Relaxed structures: SnSe

In SnSe, one Se atom in 16 was replaced by Ge, Br or Te. All runs used one cell of 32 atoms, in which the atoms and the lattice relaxed.

Ge substituting for Se in SnSe (Fm-3m), 1 in 16, relaxed in PBEsol (GPAW):
{"group": "Im-3m", "cell": {"a": 11.83}, "sites": [["Ge", "2a", 0, 0, 0], ["Se", "6b", 0, 0, 0.5], ["Se", "24h", 0, 0.2502, 0.2502], ["Sn", "8c", 0.25, 0.25, 0.25], ["Sn", "12d", 0, 0.25, 0.5], ["Sn", "12e", 0, 0, 0.2409]]}

Ge substituting for Se in SnSe (Fm-3m), 1 in 16, relaxed in N12 (VASP):
{"group": "Im-3m", "cell": {"a": 11.894}, "sites": [["Ge", "2a", 0, 0, 0], ["Se", "6b", 0, 0, 0.5], ["Se", "24h", 0, 0.2499, 0.2499], ["Sn", "8c", 0.25, 0.25, 0.25], ["Sn", "12d", 0, 0.25, 0.5], ["Sn", "12e", 0, 0, 0.2394]]}

Ge substituting for Se in SnSe (Fm-3m), 1 in 16, relaxed in r2SCAN (VASP):
{"group": "Im-3m", "cell": {"a": 11.972}, "sites": [["Ge", "2a", 0, 0, 0], ["Se", "6b", 0, 0, 0.5], ["Se", "24h", 0, 0.25, 0.25], ["Sn", "8c", 0.25, 0.25, 0.25], ["Sn", "12d", 0, 0.25, 0.5], ["Sn", "12e", 0, 0, 0.2393]]}

Br substituting for Se in SnSe (Fm-3m), 1 in 16, relaxed in PBEsol (GPAW):
32
Lattice="5.9138 5.9648 5.9067 5.9067 -5.9648 5.9138 6.0176 -5.9577 -6.0176" pbc="T T T"
Sn 8.951 -6.07 -3.06
Br 8.962 -2.97 -3.052
Sn 5.864 -2.973 -3.028
Se 11.924 -8.935 -0.083
Se 8.932 -5.957 -0.063
Sn 11.915 -5.952 -0.096
Se 11.92 -2.97 -0.094
Se 8.935 0.008 -0.066
Sn 11.918 0.011 -0.1
Se 5.953 -2.974 -0.031
Sn 8.919 -2.97 0.049
Se 2.968 0.006 -0.011
Sn 5.953 0.008 -0.044
Se 5.927 -5.955 2.942
Sn 8.897 -5.956 2.907
Se 11.893 -5.954 2.885
Sn 14.862 -5.836 2.85
Sn 5.923 -2.977 2.938
Se 8.905 -2.974 2.913
Sn 11.89 -2.973 2.873
Se 14.87 -2.97 2.856
Se 5.931 0.009 2.938
Sn 8.901 0.008 2.904
Se 11.897 0.01 2.881
Se 8.91 2.991 2.908
Sn 8.876 -2.975 5.781
Sn 14.841 -2.971 5.84
Se 11.872 -2.974 5.87
Se 8.878 0.007 5.9
Sn 11.864 0.008 5.867
Sn 8.87 2.99 5.893
Sn 11.952 -2.978 8.836

Te substituting for Se in SnSe (Fm-3m), 1 in 16, relaxed in PBEsol (GPAW):
{"group": "Im-3m", "cell": {"a": 11.933}, "sites": [["Se", "6b", 0, 0, 0.5], ["Se", "24h", 0, 0.2502, 0.2502], ["Sn", "8c", 0.25, 0.25, 0.25], ["Sn", "12d", 0, 0.25, 0.5], ["Sn", "12e", 0, 0, 0.2562], ["Te", "2a", 0, 0, 0]]}

Te substituting for Se in SnSe (Fm-3m), 1 in 16, relaxed in N12 (VASP):
{"group": "Im-3m", "cell": {"a": 12.011}, "sites": [["Se", "6b", 0, 0, 0.5], ["Se", "24h", 0, 0.2502, 0.2502], ["Sn", "8c", 0.25, 0.25, 0.25], ["Sn", "12d", 0, 0.25, 0.5], ["Sn", "12e", 0, 0, 0.2561], ["Te", "2a", 0, 0, 0]]}

Te substituting for Se in SnSe (Fm-3m), 1 in 16, relaxed in r2SCAN (VASP):
{"group": "Im-3m", "cell": {"a": 12.091}, "sites": [["Se", "6b", 0, 0, 0.5], ["Se", "24h", 0, 0.2503, 0.2503], ["Sn", "8c", 0.25, 0.25, 0.25], ["Sn", "12d", 0, 0.25, 0.5], ["Sn", "12e", 0, 0, 0.2561], ["Te", "2a", 0, 0, 0]]}
